Relaxed structures: In2GaAlO6

In In2GaAlO6, a fraction x of the In atoms was replaced by Sc. Every composition used one cell of 10 atoms with 2 of these sites, and the atoms and the lattice relaxed.

In2GaAlO6 (R-3), relaxed in r2SCAN (VASP):
{"group": "R-3", "cell": {"a": 5.254, "c": 13.163}, "sites": [["Al", "3b", 0, 0, 0.5], ["Ga", "3a", 0, 0, 0], ["In", "6c", 0, 0, 0.2723], ["O", "18f", 0.0163, 0.4006, 0.2519]]}

In2GaAlO6 (R-3), relaxed in MS0 (VASP):
{"group": "R-3", "cell": {"a": 5.264, "c": 13.222}, "sites": [["Al", "3b", 0, 0, 0.5], ["Ga", "3a", 0, 0, 0], ["In", "6c", 0, 0, 0.2758], ["O", "18f", 0.0174, 0.4012, 0.2523]]}

In2GaAlO6 (R-3), relaxed in HSE06 (VASP):
{"group": "R-3", "cell": {"a": 5.244, "c": 13.223}, "sites": [["Al", "3b", 0, 0, 0.5], ["Ga", "3a", 0, 0, 0], ["In", "6c", 0, 0, 0.2752], ["O", "18f", 0.017, 0.3994, 0.2524]]}

ScInGaAlO6 (R3), relaxed in PBEsol (VASP):
{"group": "R3", "cell": {"a": 5.223, "c": 13.118}, "sites": [["Al", "3a", 0, 0, 0.5028], ["Ga", "3a", 0, 0, 0.9968], ["In", "3a", 0, 0, 0.7307], ["O", "9b", 0.0149, 0.6242, 0.2511], ["O", "9b", 0.0722, 0.3558, 0.0783], ["Sc", "3a", 0, 0, 0.2814]]}

ScInGaAlO6 (R3), relaxed in r2SCAN (VASP):
{"group": "R3", "cell": {"a": 5.226, "c": 13.1}, "sites": [["Al", "3a", 0, 0, 0.5025], ["Ga", "3a", 0, 0, 0.9973], ["In", "3a", 0, 0, 0.7313], ["O", "9b", 0.0151, 0.622, 0.2509], ["O", "9b", 0.0721, 0.3552, 0.0786], ["Sc", "3a", 0, 0, 0.2805]]}

ScInGaAlO6 (R3), relaxed in MS0 (VASP):
{"group": "R3", "cell": {"a": 5.237, "c": 13.166}, "sites": [["Al", "3a", 0, 0, 0.5027], ["Ga", "3a", 0, 0, 0.9972], ["In", "3a", 0, 0, 0.7277], ["O", "9b", 0.0162, 0.6216, 0.2515], ["O", "9b", 0.0729, 0.3562, 0.0784], ["Sc", "3a", 0, 0, 0.2827]]}

ScInGaAlO6 (R3), relaxed in HSE06 (VASP):
{"group": "R3", "cell": {"a": 5.215, "c": 13.141}, "sites": [["Al", "3a", 0, 0, 0.5028], ["Ga", "3a", 0, 0, 0.9966], ["In", "3a", 0, 0, 0.7302], ["O", "9b", 0.0153, 0.6237, 0.2511], ["O", "9b", 0.071, 0.3557, 0.0781], ["Sc", "3a", 0, 0, 0.2827]]}

Sc2GaAlO6 (R-3), relaxed in PBEsol (VASP):
{"group": "R-3", "cell": {"a": 5.189, "c": 13.137}, "sites": [["Al", "3b", 0, 0, 0.5], ["Ga", "3a", 0, 0, 0], ["O", "18f", 0.0231, 0.6257, 0.2549], ["Sc", "6c", 0, 0, 0.284]]}

Sc2GaAlO6 (R-3), relaxed in r2SCAN (VASP):
{"group": "R-3", "cell": {"a": 5.198, "c": 13.087}, "sites": [["Al", "3b", 0, 0, 0.5], ["Ga", "3a", 0, 0, 0], ["O", "18f", 0.0223, 0.6234, 0.2544], ["Sc", "6c", 0, 0, 0.2823]]}

Sc2GaAlO6 (R-3), relaxed in MS0 (VASP):
{"group": "R-3", "cell": {"a": 5.213, "c": 13.163}, "sites": [["Al", "3b", 0, 0, 0.5], ["Ga", "3a", 0, 0, 0], ["O", "18f", 0.0232, 0.4005, 0.2548], ["Sc", "6c", 0, 0, 0.2847]]}

Sc2GaAlO6 (R-3), relaxed in HSE06 (VASP):
{"group": "R-3", "cell": {"a": 5.191, "c": 13.155}, "sites": [["Al", "3b", 0, 0, 0.5], ["Ga", "3a", 0, 0, 0], ["O", "18f", 0.023, 0.6251, 0.2549], ["Sc", "6c", 0, 0, 0.2847]]}
